Relaxed structures: HfSnO4

In HfSnO4, one O atom in 16 (next to 3 Sn) was replaced by N, P or Cl. All runs used one cell of 24 atoms, in which the atoms and the lattice relaxed.

HfSnO4 (P-3m1), relaxed in PBE+D3(BJ) (VASP):
{"group": "P-3m1", "cell": {"a": 3.225, "c": 9.195}, "sites": [["Hf", "1b", 0, 0, 0.5], ["O", "2d", "1/3", "2/3", 0.3949], ["O", "2d", "1/3", "2/3", 0.8901], ["Sn", "1a", 0, 0, 0]]}

N substituting for O (next to 3 Sn) in HfSnO4 (P-3m1), 1 in 16, spin-polarized, relaxed in PBE+D3(BJ) (VASP):
{"group": "P3m1", "cell": {"a": 6.471, "c": 9.127}, "sites": [["Hf", "1b", "1/3", "2/3", 0.506], ["Hf", "3d", 0.3333, 0.1667, 0.4991], ["N", "1a", 0, 0, 0.8867], ["O", "1a", 0, 0, 0.3948], ["O", "1c", "2/3", "1/3", 0.1078], ["O", "1c", "2/3", "1/3", 0.6045], ["O", "3d", 0.0028, 0.5014, 0.3967], ["O", "3d", 0.0032, 0.5016, 0.8889], ["O", "3d", 0.1652, 0.3304, 0.6071], ["O", "3d", 0.1656, 0.3312, 0.1114], ["Sn", "1b", "1/3", "2/3", 0.0024], ["Sn", "3d", 0.3357, 0.1679, 0.9961]]}

P substituting for O (next to 3 Sn) in HfSnO4 (P-3m1), 1 in 16, spin-polarized, relaxed in PBE+D3(BJ) (VASP):
{"group": "P3m1", "cell": {"a": 6.488, "c": 9.758}, "sites": [["Hf", "1b", "1/3", "2/3", 0.4891], ["Hf", "3d", 0.3341, 0.167, 0.4881], ["O", "1a", 0, 0, 0.3921], ["O", "1c", "2/3", "1/3", 0.1174], ["O", "1c", "2/3", "1/3", 0.5875], ["O", "3d", 0.0054, 0.5027, 0.9141], ["O", "3d", 0.1657, 0.3314, 0.1236], ["O", "3d", 0.1672, 0.3344, 0.587], ["O", "3d", 0.5002, 0.0005, 0.391], ["P", "1a", 0, 0, 0.8345], ["Sn", "1b", "1/3", "2/3", 0.0203], ["Sn", "3d", 0.3345, 0.1673, 0.0159]]}

Cl substituting for O (next to 3 Sn) in HfSnO4 (P-3m1), 1 in 16, relaxed in PBE+D3(BJ) (VASP):
{"group": "P3m1", "cell": {"a": 6.536, "c": 9.85}, "sites": [["Cl", "1a", 0, 0, 0.839], ["Hf", "1b", "1/3", "2/3", 0.4874], ["Hf", "3d", 0.3338, 0.1669, 0.4876], ["O", "1a", 0, 0, 0.3923], ["O", "1c", "2/3", "1/3", 0.1327], ["O", "1c", "2/3", "1/3", 0.584], ["O", "3d", 0.1614, 0.3228, 0.1139], ["O", "3d", 0.1671, 0.3342, 0.5836], ["O", "3d", 0.5001, 0.0002, 0.3914], ["O", "3d", 0.5047, 0.0093, 0.9166], ["Sn", "1b", "1/3", "2/3", 0.0084], ["Sn", "3d", 0.3455, 0.1727, 0.0256]]}
